Relaxed structures: Ge2SSe

The amount of P in a sheet of strained Ge2SSe was varied, by putting it in place of one S atom in cells of 32 and 16 atoms. In each cell the atoms relaxed at a fixed lattice.

A sheet of Ge2SSe, under -1.2% of biaxial strain in its plane, relaxed in PBE (GPAW):
4
Lattice="0 -4.2929 0 3.7965 0 0 0 0 15.7247" pbc="T T F"
Se 2.847 -2.229 6.59
Ge 0.949 -0.432 6.631
S 0.949 -0.065 9.008
Ge 2.847 -2.716 9.101

P substituting for S in a sheet of Ge2SSe, under -1.2% of biaxial strain in its plane, 12.5% P, spin-polarized, relaxed in PBE (GPAW):
32
Lattice="7.593 -8.5858 0 7.593 8.5858 0 0 0 15.7247" pbc="T T F"
Se 2.85 -2.201 6.456
Se 6.641 6.385 6.456
Se 6.667 -6.583 6.557
Se 6.649 -2.225 6.564
Se 10.435 -2.225 6.564
Ge 4.763 -0.417 6.63
Ge 8.542 -0.423 6.624
Ge 12.321 -0.417 6.63
Se 2.824 2.003 6.557
Se 6.641 2.095 6.601
Se 10.443 2.095 6.601
Ge 8.542 3.89 6.634
Ge 8.542 -4.776 6.655
Ge 4.776 -4.719 6.688
Ge 4.715 3.867 6.688
Ge 0.949 -0.435 6.835
S 8.542 -4.399 9.015
S 4.763 -4.333 9.022
Ge 2.786 -2.566 9.008
S 4.756 -0.102 9.008
S 12.328 -0.102 9.008
S 8.542 -0.046 8.995
S 4.728 4.253 9.022
S 8.542 4.336 8.996
Ge 6.705 6.02 9.008
Ge 6.697 -7.1 9.125
Ge 6.646 -2.736 9.094
Ge 10.438 -2.736 9.094
Ge 2.794 1.486 9.125
Ge 6.626 1.581 9.105
Ge 10.458 1.581 9.105
P 0.949 -0.247 9.174

P substituting for S in a sheet of Ge2SSe, under -1.2% of biaxial strain in its plane, 25% P, relaxed in PBE (GPAW):
16
Lattice="7.593 -4.2929 0 0 8.5858 0 0 0 15.7247" pbc="T T F"
Se 6.615 2.098 6.399
Se 2.876 6.39 6.399
Se 6.676 -2.257 6.605
Se 2.815 2.035 6.605
Ge 4.802 -0.421 6.702
Ge 0.949 3.86 6.657
Ge 4.689 3.872 6.702
Ge 0.949 -0.427 6.781
S 4.718 -0.103 9.049
Ge 6.753 1.827 8.952
S 4.773 4.19 9.049
S 0.949 4.405 8.988
Ge 2.738 6.12 8.952
Ge 6.675 -2.894 9.149
Ge 2.816 1.399 9.149
P 0.949 -0.349 9.182
